Relaxed structures: Ba3Ge4

In Ba3Ge4, every Ge atom was replaced by Si or Pb. Each began in the structure of Ba3Ge4, and the atoms and the lattice relaxed within its symmetry.

Ba3Ge4 (Immm), relaxed in PBEsol (Quantum ESPRESSO):
{"group": "Immm", "cell": {"a": 4.25, "b": 4.983, "c": 19.457}, "sites": [["Ba", "2a", 0, 0, 0], ["Ba", "4j", 0, 0.5, 0.317], ["Ge", "4i", 0, 0, 0.4345], ["Ge", "4j", 0, 0.5, 0.1383]]}

Ba3Si4 (Immm), relaxed in r2SCAN (VASP):
{"group": "Immm", "cell": {"a": 4.091, "b": 5.094, "c": 19.164}, "sites": [["Ba", "2a", 0, 0, 0], ["Ba", "4j", 0, 0.5, 0.3165], ["Si", "4i", 0, 0, 0.4368], ["Si", "4j", 0, 0.5, 0.1305]]}

Ba3Si4 (Immm), relaxed in PBEsol (Quantum ESPRESSO):
{"group": "Immm", "cell": {"a": 4.041, "b": 4.993, "c": 19.021}, "sites": [["Ba", "2a", 0, 0, 0], ["Ba", "4j", 0, 0.5, 0.3155], ["Si", "4i", 0, 0, 0.4372], ["Si", "4j", 0, 0.5, 0.131]]}

Ba3Pb4 (Immm), relaxed in PBEsol (Quantum ESPRESSO):
{"group": "Immm", "cell": {"a": 4.827, "b": 5.2, "c": 21.934}, "sites": [["Ba", "2a", 0, 0, 0], ["Ba", "4j", 0, 0.5, 0.3181], ["Pb", "4i", 0, 0, 0.4307], ["Pb", "4j", 0, 0.5, 0.1542]]}

Ba3Si4 (Immm), held on the lattice of Ba3Ge4, relaxed in r2SCAN (VASP):
{"group": "Immm", "cell": {"a": 4.29, "b": 5.076, "c": 19.656}, "sites": [["Ba", "2a", 0, 0, 0], ["Ba", "4j", 0, 0.5, 0.3203], ["Si", "4i", 0, 0, 0.4373], ["Si", "4j", 0, 0.5, 0.1271]]}

Ba3Si4 (Immm), held on the lattice of Ba3Ge4, relaxed in PBEsol (Quantum ESPRESSO):
{"group": "Immm", "cell": {"a": 4.25, "b": 4.982, "c": 19.459}, "sites": [["Ba", "2a", 0, 0, 0], ["Ba", "4j", 0, 0.5, 0.3192], ["Si", "4i", 0, 0, 0.4374], ["Si", "4j", 0, 0.5, 0.1277]]}
